Relaxed structures: CaLa4Se5

In CaLa4Se5, one Se atom in 15 (next to 1 Ca and 5 La) was replaced by Cl or Te. All runs used one cell of 30 atoms, in which the atoms and the lattice relaxed.

CaLa4Se5 (I4/m), relaxed in r2SCAN:
{"group": "I4/m", "cell": {"a": 9.605, "c": 6.076}, "sites": [["Ca", "2a", 0, 0, 0], ["La", "8h", 0.0984, 0.3023, 0.5], ["Se", "2b", 0, 0, 0.5], ["Se", "8h", 0.0984, 0.2914, 0]]}

CaLa4Se5 (I4/m), relaxed in PBEsol:
{"group": "I4/m", "cell": {"a": 9.47, "c": 5.993}, "sites": [["Ca", "2a", 0, 0, 0], ["La", "8h", 0.0985, 0.3018, 0.5], ["Se", "2b", 0, 0, 0.5], ["Se", "8h", 0.0985, 0.292, 0]]}

CaLa4Se5 (I4/m), relaxed in r2SCAN+D3(BJ):
{"group": "I4/m", "cell": {"a": 9.55, "c": 6.042}, "sites": [["Ca", "2a", 0, 0, 0], ["La", "8h", 0.0982, 0.3023, 0.5], ["Se", "2b", 0, 0, 0.5], ["Se", "8h", 0.0984, 0.291, 0]]}

CaLa4Se5 (I4/m), relaxed in HSE06:
{"group": "I4/m", "cell": {"a": 9.567, "c": 6.05}, "sites": [["Ca", "2a", 0, 0, 0], ["La", "8h", 0.0988, 0.3023, 0.5], ["Se", "2b", 0, 0, 0.5], ["Se", "8h", 0.0982, 0.2915, 0]]}

Cl substituting for Se (next to 1 Ca and 5 La) in CaLa4Se5 (I4/m), 1 in 15, relaxed in r2SCAN:
30
Lattice="-0.0016 9.5817 0 9.5838 -0.0016 0 4.7911 4.79 -9.0953" pbc="T T T"
La 7.693 3.86 -6.059
Se 4.775 4.791 -6.085
Se 8.636 6.802 -6.067
La 5.728 7.687 -6.058
Se 12.365 8.627 -6.07
Ca 9.581 9.582 -6.057
Se 6.791 10.527 -6.056
La 3.843 11.468 -6.059
Se 10.52 12.366 -6.067
La 11.457 5.725 -6.043
La 6.665 10.517 -3.053
Se 3.845 2.012 -3.029
La 10.521 2.895 -3.038
Se 7.574 3.837 -3.025
Ca 4.79 4.792 -3.039
Se 2 5.737 -3.039
La 8.635 6.676 -3.037
Se 5.729 7.576 -3.029
La 2.9 8.651 -3.036
Se 9.566 9.581 -3.01
Cl 6.859 0.936 0
La 3.849 1.888 0
Se 0.941 2.769 0
La 7.705 3.9 0
Se 4.794 4.793 0
La 1.888 5.724 0
Se 8.628 6.812 0
La 5.712 7.675 0
Se 2.796 8.63 0
Ca 0.062 9.555 0

Cl substituting for Se (next to 1 Ca and 5 La) in CaLa4Se5 (I4/m), 1 in 15, relaxed in PBEsol:
30
Lattice="-0.0039 9.4444 0 9.4472 -0.0039 0 4.7216 4.7203 -8.9683" pbc="T T T"
La 7.573 3.798 -5.975
Se 4.708 4.721 -5.998
La 11.304 5.645 -5.974
Se 8.512 6.693 -5.982
La 5.646 7.57 -5.975
Se 12.194 8.504 -5.984
Ca 9.442 9.443 -5.973
Se 6.684 10.374 -5.966
La 3.784 11.309 -5.975
Se 10.367 12.196 -5.982
Se 3.79 1.973 -2.986
La 10.371 2.846 -2.993
Se 7.472 3.783 -2.984
Ca 4.721 4.723 -2.995
Se 1.963 5.654 -3.002
La 8.51 6.585 -2.993
Se 5.645 7.476 -2.986
La 2.847 8.522 -2.993
Se 9.429 9.441 -2.971
La 6.578 10.369 -2.994
Cl 6.736 0.92 0
La 3.802 1.872 0
Se 0.936 2.736 0
La 7.584 3.814 0
Se 4.728 4.732 0
La 1.867 5.645 0
Se 8.504 6.689 0
La 5.64 7.568 0
Se 2.762 8.512 0
Ca 0.042 9.421 0

Cl substituting for Se (next to 1 Ca and 5 La) in CaLa4Se5 (I4/m), 1 in 15, relaxed in r2SCAN+D3(BJ):
30
Lattice="-0.0006 9.5238 0 9.5285 -0.0006 0 4.764 4.7616 -9.0439" pbc="T T T"
La 7.648 3.839 -6.027
Se 4.749 4.763 -6.05
La 11.392 5.69 -6.019
Se 8.587 6.765 -6.032
La 5.693 7.64 -6.024
Se 12.291 8.578 -6.035
Ca 9.527 9.526 -6.023
Se 6.755 10.464 -6.019
La 3.824 11.4 -6.025
Se 10.46 12.289 -6.032
Se 3.823 2.004 -3.012
La 10.458 2.878 -3.02
Se 7.527 3.816 -3.009
Ca 4.763 4.764 -3.021
Se 1.991 5.703 -3.025
La 8.589 6.638 -3.019
Se 5.696 7.527 -3.012
La 2.884 8.601 -3.017
Se 9.513 9.524 -2.994
La 6.628 10.452 -3.025
Cl 6.825 0.931 0
La 3.842 1.873 0
Se 0.942 2.749 0
La 7.658 3.868 0
Se 4.768 4.769 0
La 1.878 5.688 0
Se 8.578 6.77 0
La 5.68 7.641 0
Se 2.774 8.578 0
Ca 0.053 9.5 0

Cl substituting for Se (next to 1 Ca and 5 La) in CaLa4Se5 (I4/m), 1 in 15, relaxed in HSE06:
30
Lattice="0.0018 9.5451 0 9.5465 0.0018 0 4.7742 4.7735 -9.0629" pbc="T T T"
Se 4.757 4.774 -6.063
Se 12.321 8.6 -6.053
La 7.662 3.848 -6.028
La 11.419 5.711 -5.995
Se 8.61 6.778 -6.049
La 5.713 7.655 -6.029
Ca 9.548 9.548 -6.031
Se 6.768 10.487 -6.045
La 3.827 11.426 -6.031
Se 10.479 12.325 -6.049
La 6.647 10.482 -3.068
Se 3.836 2.005 -3.013
La 10.485 2.883 -3.034
Se 7.547 3.827 -3.01
Ca 4.774 4.775 -3.032
Se 1.994 5.714 -3.018
La 8.599 6.655 -3.032
Se 5.704 7.551 -3.013
La 2.889 8.62 -3.035
Se 9.532 9.548 -3
Cl 6.833 0.923 0
La 3.807 1.895 0
Se 0.924 2.765 0
La 7.679 3.911 0
Se 4.774 4.768 0
La 1.889 5.708 0
Se 8.605 6.796 0
La 5.695 7.615 0
Se 2.801 8.602 0
Ca 0.076 9.516 0

Te substituting for Se (next to 1 Ca and 5 La) in CaLa4Se5 (I4/m), 1 in 15, relaxed in r2SCAN:
30
Lattice="0.0021 9.6514 0 9.6414 0.0021 0 4.8218 4.8268 -9.1615" pbc="T T T"
Se 6.837 10.603 -6.152
La 7.736 3.875 -6.096
Se 4.824 4.83 -6.095
Se 8.684 6.835 -6.107
La 5.766 7.749 -6.104
Se 12.451 8.71 -6.106
Ca 9.645 9.647 -6.102
La 3.873 11.563 -6.105
Se 10.591 12.464 -6.106
La 11.544 5.783 -5.997
La 6.724 10.608 -3.165
Se 3.863 2.009 -3.055
La 10.585 2.924 -3.057
Se 7.63 3.883 -3.056
Ca 4.823 4.82 -3.06
La 8.693 6.738 -3.057
Se 5.77 7.638 -3.056
La 2.916 8.699 -3.066
Se 9.646 9.657 -3.067
Se 2.015 5.776 -3.009
Te 6.837 0.947 0
La 3.781 1.935 0
Se 0.91 2.833 0
La 7.758 3.982 0
Se 4.803 4.786 0
La 1.905 5.776 0
Se 8.715 6.881 0
La 5.757 7.631 0
Se 2.855 8.688 0
Ca 0.113 9.626 0

Te substituting for Se (next to 1 Ca and 5 La) in CaLa4Se5 (I4/m), 1 in 15, relaxed in PBEsol:
30
Lattice="0.0031 9.514 0 9.5052 0.0031 0 4.7542 4.7585 -9.0347" pbc="T T T"
Se 6.733 10.453 -6.068
La 7.623 3.82 -6.015
Se 4.755 4.762 -6.013
Se 8.562 6.732 -6.022
La 5.686 7.633 -6.021
Se 12.283 8.586 -6.021
Ca 9.509 9.511 -6.018
La 3.819 11.404 -6.022
Se 10.445 12.296 -6.021
La 11.386 5.703 -5.915
La 6.635 10.458 -3.12
Se 3.808 1.974 -3.013
La 10.437 2.878 -3.013
Se 7.529 3.827 -3.013
Ca 4.755 4.752 -3.016
Se 1.979 5.695 -2.967
La 8.57 6.649 -3.013
Se 5.69 7.537 -3.014
La 2.872 8.575 -3.02
Se 9.509 9.521 -3.022
Te 6.742 0.936 0
La 3.726 1.903 0
Se 0.896 2.8 0
La 7.644 3.929 0
Se 4.733 4.713 0
La 1.881 5.694 0
Se 8.592 6.784 0
La 5.676 7.521 0
Se 2.824 8.558 0
Ca 0.118 9.491 0

Te substituting for Se (next to 1 Ca and 5 La) in CaLa4Se5 (I4/m), 1 in 15, relaxed in r2SCAN+D3(BJ):
30
Lattice="0.0027 9.5952 0 9.5865 0.0027 0 4.7946 4.7989 -9.1099" pbc="T T T"
La 7.692 3.855 -6.062
Se 4.797 4.802 -6.061
Se 8.635 6.8 -6.073
La 5.731 7.704 -6.07
Se 12.377 8.66 -6.072
Ca 9.59 9.591 -6.067
Se 6.802 10.541 -6.118
La 3.854 11.496 -6.071
Se 10.532 12.389 -6.071
La 11.478 5.748 -5.964
La 6.686 10.544 -3.146
Se 3.841 2.001 -3.037
La 10.523 2.908 -3.04
Se 7.583 3.861 -3.038
Ca 4.796 4.792 -3.042
Se 2.007 5.743 -2.992
La 8.646 6.7 -3.039
Se 5.738 7.59 -3.038
La 2.9 8.651 -3.048
Se 9.591 9.601 -3.049
Te 6.802 0.942 0
La 3.761 1.922 0
Se 0.904 2.814 0
La 7.712 3.962 0
Se 4.775 4.757 0
La 1.895 5.741 0
Se 8.667 6.846 0
La 5.723 7.588 0
Se 2.838 8.636 0
Ca 0.114 9.571 0

Te substituting for Se (next to 1 Ca and 5 La) in CaLa4Se5 (I4/m), 1 in 15, relaxed in HSE06:
30
Lattice="0.003 9.6131 0 9.6025 0.003 0 4.8027 4.808 -9.1224" pbc="T T T"
La 7.703 3.856 -6.063
Se 4.803 4.812 -6.071
Se 8.653 6.807 -6.084
La 5.749 7.718 -6.075
Se 12.403 8.677 -6.083
Ca 9.607 9.61 -6.072
Se 6.81 10.559 -6.129
La 3.855 11.516 -6.076
Se 10.547 12.419 -6.082
La 11.498 5.767 -5.965
La 6.698 10.572 -3.157
Ca 4.804 4.802 -3.05
La 2.904 8.661 -3.06
Se 9.606 9.62 -3.052
Se 3.85 1.999 -3.039
La 10.548 2.913 -3.048
Se 7.6 3.869 -3.039
Se 2.007 5.751 -2.993
La 8.654 6.711 -3.047
Se 5.745 7.611 -3.04
Te 6.807 0.941 0
La 3.76 1.932 0
Se 0.9 2.822 0
La 7.725 3.969 0
Se 4.783 4.764 0
La 1.899 5.755 0
Se 8.684 6.857 0
La 5.74 7.592 0
Se 2.851 8.656 0
Ca 0.115 9.587 0
